Relaxed structures: RbWCl6

In RbWCl6, a fraction x of the W atoms was replaced by Mo. Every composition used one cell of 16 atoms with 2 of these sites, and the atoms and the lattice relaxed.

RbWCl6 (R-3m), relaxed in r2SCAN (VASP):
{"group": "R-3m", "cell": {"a": 9.522, "c": 8.589}, "sites": [["Cl", "18h", 0.103, 0.5515, 0.3236], ["Rb", "3a", 0, 0, 0], ["W", "3b", 0, 0, 0.5]]}

RbWCl6 (R-3m), relaxed in PBEsol (VASP):
{"group": "R-3m", "cell": {"a": 9.454, "c": 8.501}, "sites": [["Cl", "18h", 0.1023, 0.5511, 0.3246], ["Rb", "3a", 0, 0, 0], ["W", "3b", 0, 0, 0.5]]}

Rb2MoWCl12 (R-3m), spin-polarized, relaxed in PBEsol (VASP):
{"group": "R-3m", "cell": {"a": 9.426, "c": 17.088}, "sites": [["Cl", "18h", 0.0998, 0.5499, 0.0877], ["Cl", "18h", 0.103, 0.5515, 0.5884], ["Mo", "3b", 0, 0, 0.5], ["Rb", "6c", 0, 0, 0.2567], ["W", "3a", 0, 0, 0]]}

RbMoCl6 (R-3m), spin-polarized, relaxed in r2SCAN (VASP):
{"group": "R-3m", "cell": {"a": 9.523, "c": 8.603}, "sites": [["Cl", "18h", 0.102, 0.551, 0.3232], ["Mo", "3b", 0, 0, 0.5], ["Rb", "3a", 0, 0, 0]]}

RbMoCl6 (R-3m), spin-polarized, relaxed in PBEsol (VASP):
{"group": "R-3m", "cell": {"a": 9.402, "c": 8.515}, "sites": [["Cl", "18h", 0.1009, 0.5505, 0.3243], ["Mo", "3b", 0, 0, 0.5], ["Rb", "3a", 0, 0, 0]]}
